Relaxed structures: MgSn2

In MgSn2, one Mg atom in 12 was replaced by In or Au. All runs used one cell of 36 atoms, in which the atoms and the lattice relaxed.

MgSn2 (P-62m), relaxed in PBEsol (VASP) (doubtful):
{"group": "P-62m", "cell": {"a": 5.736, "c": 5.188}, "sites": [["Mg", "2c", "1/3", "2/3", 0], ["Sn", "1a", 0, 0, 0], ["Sn", "3g", 0, 0.6564, 0.5]]}

MgSn2 (P-62m), relaxed in SG4 (VASP):
{"group": "P-62m", "cell": {"a": 5.721, "c": 5.171}, "sites": [["Mg", "2c", "1/3", "2/3", 0], ["Sn", "1a", 0, 0, 0], ["Sn", "3g", 0, 0.3433, 0.5]]}

MgSn2 (P-62m), relaxed in r2SCAN (VASP):
{"group": "P-62m", "cell": {"a": 5.91, "c": 4.994}, "sites": [["Mg", "2c", "1/3", "2/3", 0], ["Sn", "1a", 0, 0, 0], ["Sn", "3g", 0, 0.638, 0.5]]}

In substituting for Mg in MgSn2 (P-62m), 1 in 12, relaxed in PBEsol (VASP):
{"group": "P-6", "cell": {"a": 9.985, "c": 10.32}, "sites": [["In", "1a", 0, 0, 0], ["Mg", "1b", 0, 0, 0.5], ["Mg", "1c", "1/3", "2/3", 0], ["Mg", "1d", "1/3", "2/3", 0.5], ["Mg", "1e", "2/3", "1/3", 0], ["Mg", "1f", "2/3", "1/3", 0.5], ["Mg", "3j", 0.3199, 0.0056, 0], ["Mg", "3k", 0.004, 0.3279, 0.5], ["Sn", "3j", 0.3588, 0.3488, 0], ["Sn", "3k", 0.0123, 0.6503, 0.5], ["Sn", "6l", 0.2199, 0.4467, 0.2431], ["Sn", "6l", 0.22, 0.1185, 0.2593], ["Sn", "6l", 0.537, 0.1175, 0.2513]]}

In substituting for Mg in MgSn2 (P-62m), 1 in 12, relaxed in SG4 (VASP):
{"group": "P-6", "cell": {"a": 9.928, "c": 10.345}, "sites": [["In", "1a", 0, 0, 0], ["Mg", "1b", 0, 0, 0.5], ["Mg", "1c", "1/3", "2/3", 0], ["Mg", "1d", "1/3", "2/3", 0.5], ["Mg", "1e", "2/3", "1/3", 0], ["Mg", "1f", "2/3", "1/3", 0.5], ["Mg", "3j", 0.3218, 0.0039, 0], ["Mg", "3k", 0.0027, 0.3287, 0.5], ["Sn", "3j", 0.3549, 0.3467, 0], ["Sn", "3k", 0.0101, 0.6535, 0.5], ["Sn", "6l", 0.2201, 0.4465, 0.2446], ["Sn", "6l", 0.2204, 0.1162, 0.2579], ["Sn", "6l", 0.5404, 0.1167, 0.2511]]}

Au substituting for Mg in MgSn2 (P-62m), 1 in 12, relaxed in PBEsol (VASP) (doubtful):
{"group": "P-6", "cell": {"a": 10.044, "c": 10.119}, "sites": [["Au", "1a", 0, 0, 0], ["Mg", "1b", 0, 0, 0.5], ["Mg", "1c", "1/3", "2/3", 0], ["Mg", "1d", "1/3", "2/3", 0.5], ["Mg", "1e", "2/3", "1/3", 0], ["Mg", "1f", "2/3", "1/3", 0.5], ["Mg", "3j", 0.0137, 0.2945, 0], ["Mg", "3k", 0.319, 0.0052, 0.5], ["Sn", "3j", 0.0022, 0.6147, 0], ["Sn", "3k", 0.3513, 0.35, 0.5], ["Sn", "6l", 0.2117, 0.1334, 0.238], ["Sn", "6l", 0.2185, 0.4496, 0.2536], ["Sn", "6l", 0.52, 0.1194, 0.2513]]}

Au substituting for Mg in MgSn2 (P-62m), 1 in 12, relaxed in SG4 (VASP):
{"group": "P-6", "cell": {"a": 9.948, "c": 10.207}, "sites": [["Au", "1a", 0, 0, 0], ["Mg", "1b", 0, 0, 0.5], ["Mg", "1c", "1/3", "2/3", 0], ["Mg", "1d", "1/3", "2/3", 0.5], ["Mg", "1e", "2/3", "1/3", 0], ["Mg", "1f", "2/3", "1/3", 0.5], ["Mg", "3j", 0.0084, 0.2982, 0], ["Mg", "3k", 0.3216, 0.0027, 0.5], ["Sn", "3j", 0.377, 0.3749, 0], ["Sn", "3k", 0.3463, 0.3461, 0.5], ["Sn", "6l", 0.2128, 0.1267, 0.2402], ["Sn", "6l", 0.2208, 0.4479, 0.2512], ["Sn", "6l", 0.5273, 0.1166, 0.2523]]}
